Computed properties of TiVInC (P-6m2)

The starting structure is a calculated one from the Open Quantum Materials Database.

Method
r2SCAN: meta-GGA DFT, gave the structure
HSE06: hybrid DFT, relaxed for itself
PBEsol: plane-wave DFT, relaxed for itself

Computing times, on virtual CPUs of a shared AMD EPYC server
Method | k-points | One run
r2SCAN | 15×15×3 | 54 s on 1 CPU
PBEsol | 15×15×3 | 38 s on 1 CPU
r2SCAN+SOC | 15×15×3 | 1.8 min on 1 CPU
HSE06 | 12×12×3 | 46 s on 6 CPUs
PBEsol+DMFT (w2dynamics) | 16×16×4 | not given
One run is the wall time to compute the 8-atom cell from scratch, at fixed geometry with those k-points, plus any analysis of its bands, orbitals and charges, which differs between methods. DMFT's k-points and times are for primitive cells, which can have fewer atoms, and one run covers its bands and all the iterations of its loop.

The formation energy's elemental references include diamond-cubic C. The resistivity is only the part that phonons cause in a perfect, ordered crystal, by the Boltzmann equation with harmonic phonons and no thermal expansion. In tests, half of 74 compounds measured 1.1 to 2 times r2SCAN's value, or 1.2 to 2.1 times PBEsol's, in part from their defects. A quarter measured more, carbides often several times as much, and a few about a third less than was computed. The mean over directions is the inverse of the mean conductivity, and is near a polycrystal's value. HSE06 tends to make a metal's bands too wide and its moments too large, so a GGA is often nearer to measurement.

Properties
Formation energy (eV/atom): r2SCAN gives −0.637, HSE06 gives −0.635, PBEsol gives −0.594
Volume per atom (Å³): r2SCAN gives 14.13, HSE06 gives 13.99, PBEsol gives 13.80
Resistivity from phonons at 300 K (mean over directions), in μΩ cm: r2SCAN gives 45.9, PBEsol gives 41.6
Bulk modulus (GPa): PBEsol gives 142

It has no band gap in r2SCAN, and the states at the Fermi level are mainly V d and Ti d. It has none in HSE06 either. Dynamical mean-field theory (PBEsol+DMFT in w2dynamics; U = 3.7 eV and J = 0.57 eV on Ti d; U = 4.9 eV and J = 0.64 eV on V d) describes the paramagnet at 600 K. Such results depend on U and J. The paramagnet is a Fermi liquid. It has a mass enhancement of 1.3 and no large unscreened d moment.

Stability
At 0 K, r2SCAN finds no imaginary vibration in a supercell of 400 atoms.

Structure
{"space_group": "P-6m2 (No. 187)", "abc_angstrom": [3.08, 3.08, 13.758], "angles": [90, 90, 120], "sites": [["C", "2h", 0.3333, 0.6667, 0.2424], ["Ti", "2i", 0.6667, 0.3333, 0.3233], ["V", "2g", 0, 0, 0.1685], ["In", "1e", 0.6667, 0.3333, 0], ["In", "1b", 0, 0, 0.5]]}